Orthorhombic SrCaSc2Sb2O2 from first principles

This crystal was modelled from SrScPO (Pmc21) by replacing 50% of the Sr by Ca in an ordered pattern, then replacing P by Sb.

Structure relaxed by r2SCAN in our DFT code. Relaxed separately: the hybrid PBEsol0+SOC (our DFT code), PBEsol (GPAW) and the machine-learned potential MACE-MPA-0.

Computing times, on virtual CPUs of a shared Intel Xeon server
Method | k-points | One run
r2SCAN (our DFT code) | 8×6×6 | 2.5 min on 2 CPUs
r2SCAN (VASP) | 8×6×6 | not given
PBEsol (GPAW) | 8×6×6 | not given
r2SCAN+rVV10 (our DFT code) | 8×6×6 | 3 min on 1 CPU
PBEsol0+SOC (our DFT code) | 4×3×3 | 3.8 min on 8 CPUs
HSE06 (our DFT code) | 8×6×6 | 2.8 min on 8 CPUs
MACE-MPA-0 | n/a | under 1 s on 1 CPU
One run is the wall time to compute the 8-atom cell from scratch, at fixed geometry with those k-points, plus any analysis of its bands, orbitals and charges, which differs between methods. Semilocal runs correct the energies, forces and stresses of PBEsol0+SOC (our DFT code) for a coarse k-mesh, and a single run's time leaves them out.

An atom moved by 1.0 Å as the cell relaxed, so its bonds may not be those that it was built with. A machine-learned potential finds that this structure, once disturbed, distorts and gains at least 51 meV per atom. PBEsol0 is a global hybrid on PBEsol.

data_SrCaSc2Sb2O2
_symmetry_space_group_name_H-M 'Pmm2'
_symmetry_Int_Tables_number 25
_cell_length_a 4.228
_cell_length_b 6.393
_cell_length_c 7.249
_cell_angle_alpha 90
_cell_angle_beta 90
_cell_angle_gamma 90
loop_
_atom_site_label
_atom_site_fract_x
_atom_site_fract_y
_atom_site_fract_z
O1 0.5 0 0.6843
O2 0.5 0.5 0.3278
Sb1 0 0.5 0.7144
Sb2 0 0 0.2833
Sc1 0.5 0.2502 0.503
Ca1 0 0 0.8165
Sr1 0 0.5 0.1677

Sr has 2 O at 2.41 and 3 Sb at 3.29 to 3.30 Å; Ca has 2 O at 2.32 and 3 Sb at 3.28 to 3.38 Å; Sc has 2 O at 2.04 to 2.07 and 4 Sb at 3.06 to 3.09 Å.

Property | Method and value
Band gap (eV) | r2SCAN gives 0.00, PBEsol0+SOC gives 0.70, PBEsol gives 0.00
Formation energy (eV/atom) | r2SCAN gives −2.256, PBEsol gives −2.061, MACE-MPA-0 gives −2.068
Volume per atom (Å³) | r2SCAN gives 24.49, PBEsol0+SOC gives 23.86, PBEsol gives 23.82, MACE-MPA-0 gives 24.99

It has no band gap in r2SCAN.

At 0 K, MACE-MPA-0 finds almost no stiffness against one strain.